Relaxed structures: BiAsPI

Hydrostatic pressure was applied to BiAsPI. The atoms and the lattice relaxed at each pressure.

BiAsPI (P3m1), unstable to distortion according to a learned potential, relaxed in PBEsol (VASP):
{"group": "P3m1", "cell": {"a": 3.835, "c": 24.645}, "sites": [["As", "1b", "1/3", "2/3", 0.2816], ["As", "1b", "1/3", "2/3", 0.5233], ["As", "1c", "2/3", "1/3", 0.4711], ["Bi", "1a", 0, 0, 0.1385], ["Bi", "1a", 0, 0, 0.88], ["Bi", "1c", "2/3", "1/3", 0.6633], ["I", "1a", 0, 0, 0.3732], ["I", "1b", "1/3", "2/3", 0.7801], ["I", "1c", "2/3", "1/3", 0.976], ["P", "1a", 0, 0, 0.6015], ["P", "1b", "1/3", "2/3", 0.0782], ["P", "1c", "2/3", "1/3", 0.2333]]}

BiAsPI (P3m1), unstable to distortion according to a learned potential, relaxed in PBE+D3 (CP2K):
{"group": "P3m1", "cell": {"a": 3.908, "c": 25.08}, "sites": [["As", "1b", "1/3", "2/3", 0.2819], ["As", "1b", "1/3", "2/3", 0.5211], ["As", "1c", "2/3", "1/3", 0.4704], ["Bi", "1a", 0, 0, 0.1382], ["Bi", "1a", 0, 0, 0.8803], ["Bi", "1c", "2/3", "1/3", 0.6621], ["I", "1a", 0, 0, 0.3726], ["I", "1b", "1/3", "2/3", 0.7814], ["I", "1c", "2/3", "1/3", 0.9754], ["P", "1a", 0, 0, 0.6018], ["P", "1b", "1/3", "2/3", 0.0796], ["P", "1c", "2/3", "1/3", 0.235]]}

BiAsPI (P3m1), at 0.5 GPa, relaxed in PBEsol (VASP):
{"group": "P3m1", "cell": {"a": 3.822, "c": 24.529}, "sites": [["As", "1b", "1/3", "2/3", 0.2815], ["As", "1b", "1/3", "2/3", 0.5239], ["As", "1c", "2/3", "1/3", 0.4712], ["Bi", "1a", 0, 0, 0.1383], ["Bi", "1a", 0, 0, 0.8801], ["Bi", "1c", "2/3", "1/3", 0.6637], ["I", "1a", 0, 0, 0.373], ["I", "1b", "1/3", "2/3", 0.7798], ["I", "1c", "2/3", "1/3", 0.9766], ["P", "1a", 0, 0, 0.6014], ["P", "1b", "1/3", "2/3", 0.0775], ["P", "1c", "2/3", "1/3", 0.233]]}

BiAsPI (P3m1), at 0.5 GPa, relaxed in PBE+D3 (CP2K):
{"group": "P3m1", "cell": {"a": 3.894, "c": 24.912}, "sites": [["As", "1b", "1/3", "2/3", 0.2817], ["As", "1b", "1/3", "2/3", 0.5217], ["As", "1c", "2/3", "1/3", 0.4705], ["Bi", "1a", 0, 0, 0.138], ["Bi", "1a", 0, 0, 0.8805], ["Bi", "1c", "2/3", "1/3", 0.6627], ["I", "1a", 0, 0, 0.3726], ["I", "1b", "1/3", "2/3", 0.7809], ["I", "1c", "2/3", "1/3", 0.9762], ["P", "1a", 0, 0, 0.6018], ["P", "1b", "1/3", "2/3", 0.0789], ["P", "1c", "2/3", "1/3", 0.2344]]}

BiAsPI (P3m1), at 1 GPa, relaxed in PBEsol (VASP):
{"group": "P3m1", "cell": {"a": 3.811, "c": 24.42}, "sites": [["As", "1b", "1/3", "2/3", 0.2815], ["As", "1b", "1/3", "2/3", 0.5241], ["As", "1c", "2/3", "1/3", 0.4711], ["Bi", "1a", 0, 0, 0.1382], ["Bi", "1a", 0, 0, 0.8802], ["Bi", "1c", "2/3", "1/3", 0.664], ["I", "1a", 0, 0, 0.3734], ["I", "1b", "1/3", "2/3", 0.7796], ["I", "1c", "2/3", "1/3", 0.9771], ["P", "1a", 0, 0, 0.6012], ["P", "1b", "1/3", "2/3", 0.0771], ["P", "1c", "2/3", "1/3", 0.2326]]}

BiAsPI (P3m1), at 1 GPa, relaxed in PBE+D3 (CP2K):
{"group": "P3m1", "cell": {"a": 3.881, "c": 24.768}, "sites": [["As", "1b", "1/3", "2/3", 0.2817], ["As", "1b", "1/3", "2/3", 0.5221], ["As", "1c", "2/3", "1/3", 0.4706], ["Bi", "1a", 0, 0, 0.1379], ["Bi", "1a", 0, 0, 0.8806], ["Bi", "1c", "2/3", "1/3", 0.6632], ["I", "1a", 0, 0, 0.3728], ["I", "1b", "1/3", "2/3", 0.7804], ["I", "1c", "2/3", "1/3", 0.9768], ["P", "1a", 0, 0, 0.6017], ["P", "1b", "1/3", "2/3", 0.0782], ["P", "1c", "2/3", "1/3", 0.234]]}

BiAsPI (P3m1), at 2 GPa, relaxed in PBEsol (VASP):
{"group": "P3m1", "cell": {"a": 3.789, "c": 24.237}, "sites": [["As", "1b", "1/3", "2/3", 0.2815], ["As", "1b", "1/3", "2/3", 0.5245], ["As", "1c", "2/3", "1/3", 0.4709], ["Bi", "1a", 0, 0, 0.1382], ["Bi", "1a", 0, 0, 0.8805], ["Bi", "1c", "2/3", "1/3", 0.6645], ["I", "1a", 0, 0, 0.3735], ["I", "1b", "1/3", "2/3", 0.7793], ["I", "1c", "2/3", "1/3", 0.978], ["P", "1a", 0, 0, 0.6008], ["P", "1b", "1/3", "2/3", 0.0763], ["P", "1c", "2/3", "1/3", 0.232]]}

BiAsPI (P3m1), at 2 GPa, relaxed in PBE+D3 (CP2K):
{"group": "P3m1", "cell": {"a": 3.857, "c": 24.526}, "sites": [["As", "1b", "1/3", "2/3", 0.2818], ["As", "1b", "1/3", "2/3", 0.5228], ["As", "1c", "2/3", "1/3", 0.4706], ["Bi", "1a", 0, 0, 0.1378], ["Bi", "1a", 0, 0, 0.8805], ["Bi", "1c", "2/3", "1/3", 0.6639], ["I", "1a", 0, 0, 0.3735], ["I", "1b", "1/3", "2/3", 0.7795], ["I", "1c", "2/3", "1/3", 0.9776], ["P", "1a", 0, 0, 0.6014], ["P", "1b", "1/3", "2/3", 0.0773], ["P", "1c", "2/3", "1/3", 0.2334]]}
